Relaxed structures: MnSe

A uniaxial stress strained MnSe along [0001]. Positive strain is tensile. The atoms and the rest of the lattice relaxed, so that the only stress is the imposed one.

MnSe (P63/mmc), spin-polarized, relaxed in PBEsol (VASP):
{"group": "P6_3/mmc", "cell": {"a": 3.679, "c": 6.046}, "sites": [["Mn", "2a", 0, 0, 0], ["Se", "2d", "1/3", "2/3", 0.75]]}

MnSe (P63/mmc), spin-polarized, relaxed in r2SCAN (GPAW):
{"group": "P6_3/mmc", "cell": {"a": 3.812, "c": 6.269}, "sites": [["Mn", "2a", 0, 0, 0], ["Se", "2d", "1/3", "2/3", 0.75]]}

MnSe (P63/mmc), -0.5% uniaxial strain along [0001], spin-polarized, relaxed in PBEsol (VASP):
{"group": "P6_3/mmc", "cell": {"a": 3.685, "c": 6.016}, "sites": [["Mn", "2a", 0, 0, 0], ["Se", "2d", "1/3", "2/3", 0.75]]}

MnSe (P63/mmc), -0.5% uniaxial strain along [0001], spin-polarized, relaxed in r2SCAN (GPAW):
{"group": "P6_3/mmc", "cell": {"a": 3.816, "c": 6.238}, "sites": [["Mn", "2a", 0, 0, 0], ["Se", "2d", "1/3", "2/3", 0.75]]}

MnSe (P63/mmc), +0.5% uniaxial strain along [0001], spin-polarized, relaxed in PBEsol (VASP):
{"group": "P6_3/mmc", "cell": {"a": 3.674, "c": 6.077}, "sites": [["Mn", "2a", 0, 0, 0], ["Se", "2d", "1/3", "2/3", 0.75]]}

MnSe (P63/mmc), +0.5% uniaxial strain along [0001], spin-polarized, relaxed in r2SCAN (GPAW):
{"group": "P6_3/mmc", "cell": {"a": 3.807, "c": 6.3}, "sites": [["Mn", "2a", 0, 0, 0], ["Se", "2d", "1/3", "2/3", 0.75]]}

MnSe (P63/mmc), +1% uniaxial strain along [0001], spin-polarized, relaxed in PBEsol (VASP):
{"group": "P6_3/mmc", "cell": {"a": 3.668, "c": 6.107}, "sites": [["Mn", "2a", 0, 0, 0], ["Se", "2d", "1/3", "2/3", 0.75]]}

MnSe (P63/mmc), +1% uniaxial strain along [0001], spin-polarized, relaxed in PBE (GPAW):
{"group": "P6_3/mmc", "cell": {"a": 3.773, "c": 6.218}, "sites": [["Mn", "2a", 0, 0, 0], ["Se", "2d", "1/3", "2/3", 0.75]]}

MnSe (P63/mmc), +1% uniaxial strain along [0001], spin-polarized, relaxed in r2SCAN (GPAW):
{"group": "P6_3/mmc", "cell": {"a": 3.802, "c": 6.332}, "sites": [["Mn", "2a", 0, 0, 0], ["Se", "2d", "1/3", "2/3", 0.75]]}

MnSe (P63/mmc), +1% uniaxial strain along [0001], other dimensions held, spin-polarized, relaxed in PBEsol (VASP):
{"group": "P6_3/mmc", "cell": {"a": 3.679, "c": 6.107}, "sites": [["Mn", "2a", 0, 0, 0], ["Se", "2d", "1/3", "2/3", 0.75]]}

MnSe (P63/mmc), +1% uniaxial strain along [0001], other dimensions held, spin-polarized, relaxed in r2SCAN (GPAW):
{"group": "P6_3/mmc", "cell": {"a": 3.812, "c": 6.332}, "sites": [["Mn", "2a", 0, 0, 0], ["Se", "2d", "1/3", "2/3", 0.75]]}
